AuAgCu2In2 (P-6m2)

The starting structure is that of Cu2In (P6_3/mmc), with 1/4 of the Cu replaced by Ag and 1/4 of the Cu replaced by Au in one ordered arrangement.

Method
We optimised the atoms and lattice with plane-wave PBE in VASP, keeping the symmetry. For comparison we relaxed it with the machine-learned potential PET-OMat-S.

Computing times, on virtual CPUs of a shared server
Method | k-points | One run
PBE (VASP) | 9×9×7 | not given
SCAN (GPAW) | 9×9×7 | 2.3 min on 4 CPUs
PET-OMat-S | n/a | under 1 s on 1 CPU
One run is the wall time to compute the 6-atom cell from scratch, at fixed geometry with those k-points, plus any analysis of its bands, orbitals and charges, which differs between methods.

A machine-learned potential finds that this structure, once disturbed, distorts and gains at least 84 meV per atom. The density of states is a broadened average over interpolated bands, and can be 20% or more from the value at the Fermi level itself.

Properties
Formation energy (eV/atom): PBE gives 0.071, PET-OMat-S gives 0.071
Volume per atom (Å³): PBE gives 18.08, PET-OMat-S gives 17.99
Density of states at E_F (states/eV per atom): PBE gives 0.23

It has no band gap in PBE.

Stability
At 0 K, PET-OMat-S finds it unstable, with imaginary vibration at the zone centre (down to 48i cm⁻¹). In PBE it is unstable against its elements.

Structure
Hexagonal, P-6m2 (No. 187), with a = 4.703 Å, c = 5.664 Å
Cu 2g (0, 0, 0.261)
Ag 1d (1/3, 2/3, 1/2)
In 1f (2/3, 1/3, 1/2), 1c (1/3, 2/3, 0)
Au 1e (2/3, 1/3, 0)